Computed properties of HfZrCo2Zn2 (Amm2)

HfZrCo2Zn2 was derived from ZrCoZn (Cmcm) by replacing 50% of the Zr by Hf in an ordered pattern.

VASP relaxed the cell in r2SCAN, with PBE PAW potentials (Co, Zn, Zr_sv, Hf_pv), a 450 eV cutoff, Gaussian smearing of 0.1 eV. A copy was also relaxed with PBEsol (VASP) and the machine-learned potential PET-OMat-S.

Computing times, on virtual CPUs of a shared AMD EPYC server
Method | k-points | One run
r2SCAN (VASP) | 7×10×10 | not given
r2SCAN (GPAW) | 7×10×10 | 9 min on 8 CPUs
PBEsol (VASP) | 7×10×10 | not given
rMS-RPBEl (VASP) | 7×10×10 | not given
PET-OMat-S | n/a | under 1 s on 1 CPU
One run is the wall time to compute the 6-atom cell from scratch, at fixed geometry with those k-points, plus any analysis of its bands, orbitals and charges, which differs between methods.

The properties listed below are for a state with no moment on Co. The density of states is a broadened average over interpolated bands, and can be 20% or more from the value at the Fermi level itself. The k-mesh alone can make changes of about 3% in the density of states, so its trend here is hardly resolved.

Property | Method and value
Formation energy (eV/atom) | r2SCAN gives −0.324, PBEsol gives −0.401, PET-OMat-S gives −0.373
Volume per atom (Å³) | r2SCAN gives 14.96, PBEsol gives 14.69, PET-OMat-S gives 15.28
Bulk modulus (GPa) | PET-OMat-S gives 138
Density of states at E_F (states/eV per atom) | r2SCAN gives 0.52, PBEsol gives 0.56

It has no band gap in r2SCAN.

At 0 K, PET-OMat-S finds no imaginary vibration in a supercell of 48 atoms.

The crystal is orthorhombic (Amm2). Its primitive cell in extended XYZ format, in Å:
6
Lattice="0 5.0583 0 1.9997 0 -4.4405 -1.9972 0 -4.4417" pbc="T T T"
Co 0.002 1.265 -5.302
Co 0.001 3.794 -3.573
Zn 0 0.004 -0.002
Zn 0 2.525 -0.002
Hf 0.001 1.265 -2.599
Zr 0.002 3.794 -6.286